Trigonal AgScPBr from first principles

This crystal was modelled from KScPBr (R3m; itself made from EuTe by substitution) by replacing K by Ag.

How was it computed?
We optimised the atoms and lattice with plane-wave PBE in VASP, keeping the symmetry. We then ran the hybrid HSE06 (VASP) on the result. For comparison we relaxed it with the machine-learned potential MACE-MPA-0 and r2SCAN (VASP).

Computing times, on virtual CPUs of a shared server
Method | k-points | Work | Runs | Total CPU time
PBE (VASP) | 8×8×8 | 6 cells of 4 atoms, relaxed, some with phonons, elastic constants and permittivity | 154 | 8.2 h
r2SCAN (VASP) | 8×8×8 | 6 cells of 4 atoms, relaxed | 32 | 70 min
HSE06 (VASP) | 4×4×4 | 6 cells of 4 atoms, fixed geometry | 6 | 55 min
MACE-MPA-0 | n/a | 6 cells of 4 atoms, relaxed, some with phonons and elastic constants | 218 | 1.2 min
This crystal was computed as one of a series. A total includes any relaxation, mostly from another method's geometry, and further runs for band edges, spin states, other properties or references, whose cells and meshes can differ.

The formation energy's elemental references include the Br2 molecule and orthorhombic P.

Where are the atoms?
The crystal is trigonal (R3m). Its primitive cell in POSCAR format:
AgScPBr
1.0
2.0074 3.477 0
-2.0074 3.477 0
0 -2.318 6.9605
P Ag Sc Br
1 1 1 1
Direct
0.7485 0.7485 0.2454
0.4564 0.4564 0.3692
0.0228 0.0228 0.0685
0.2723 0.2723 0.8168

What does the calculation predict?
Property | Method and value
Band gap (eV) | PBE gives 1.47, HSE06 gives 2.30, r2SCAN gives 1.75
Formation energy (eV/atom) | PBE gives −0.946, MACE-MPA-0 gives −0.976, r2SCAN gives −1.096
Volume per atom (Å³) | PBE gives 24.29, MACE-MPA-0 gives 24.80, r2SCAN gives 22.86
Mean static permittivity | PBE gives 17.2
Harmonic-mean hole mass (m_e) | PBE gives 0.75
Long-wavelength refractive index | PBE gives 2.95
Highest TO phonon at Γ (cm⁻¹) | PBE gives 304, MACE-MPA-0 gives 279

In PBE the gap is indirect; the valence edge is mainly Sc d, Ag d and P p; the conduction edge is mainly Sc d.

What is known of its stability?
At 0 K, PBE finds almost no stiffness against one strain.